Relaxed structures: MnCoP

In MnCoP, every P atom was replaced by B, N or Bi. Each began in the structure of MnCoP, and the atoms and the lattice relaxed within its symmetry.

MnCoB (Pnma), held on the lattice of MnCoP, spin-polarized, relaxed in PBEsol (VASP):
{"group": "Pnma", "cell": {"a": 5.773, "b": 3.413, "c": 6.596}, "sites": [["B", "4c", 0.2113, 0.25, 0.127], ["Co", "4c", 0.1531, 0.75, 0.9417], ["Mn", "4c", 0.0348, 0.75, 0.3215]]}
